Computed properties of Al5NPSb3 (Cm)

The starting structure is that of AlSb (F-43m), with 1/5 of the Sb replaced by N and 1/5 of the Sb replaced by P in one ordered arrangement.

Method
r2SCAN: meta-GGA DFT (VASP), gave the structure
PBEsol: plane-wave DFT (VASP), relaxed for itself
PET-OMat-S: machine-learned potential, relaxed for itself
SOGGA: plane-wave DFT (VASP), relaxed for itself

Computing times, on virtual CPUs of a shared Intel Xeon server
Method | k-points | One run
r2SCAN (VASP) | 6×5×6 | 4.1 min on 2 CPUs
PBEsol (VASP) | 6×5×6 | 2.7 min on 1 CPU
SOGGA (VASP) | 6×5×6 | 2.7 min on 1 CPU
HSE06 (VASP) | 4×3×4 | 5.9 min on 16 CPUs
PET-OMat-S | n/a | under 1 s on 1 CPU
One run is the wall time to compute the 10-atom cell from scratch, at fixed geometry with those k-points, plus any analysis of its bands, orbitals and charges, which differs between methods. Semilocal runs correct the energies, forces and stresses of HSE06 (VASP) for a coarse k-mesh, and a single run's time leaves them out.

A machine-learned potential finds that this structure, once disturbed, distorts and gains at least 33 meV per atom. The formation energy's elemental references include orthorhombic P. SOGGA is a GGA for solids, which keeps the gradient expansion to second order.

Properties
Property | Method and value
Formation energy (eV/atom) | r2SCAN gives −0.351, PBEsol gives −0.245, PET-OMat-S gives −0.255
Volume per atom (Å³) | r2SCAN gives 22.55, PBEsol gives 22.19, PET-OMat-S gives 22.97, SOGGA gives 21.89
Highest TO phonon at Γ (cm⁻¹) | PBEsol gives 641, PET-OMat-S gives 627

It has no band gap in r2SCAN.

Stability
At 0 K, PBEsol finds no imaginary vibration at the zone centre, though PET-OMat-S finds it unstable, with imaginary vibration at the zone centre (down to 116i cm⁻¹).

Structure
The crystal is monoclinic (Cm). Its primitive cell in POSCAR format:
Al5NPSb3
1.0
0 3.9833 0
-1.4967 0 5.2799
10.6765 -1.9916 0.1623
N Al P Sb
1 5 1 3
Direct
0.893 0.1243 0.786
0.9715 0.0228 0.9431
0.3907 0.296 0.7814
0.8252 0.8184 0.6504
0.2115 0.2611 0.423
0.6008 0.6454 0.2015
0.3144 0.5575 0.6287
0.7153 0.9626 0.4305
0.0926 0.3347 0.1852
0.4852 0.7272 0.9703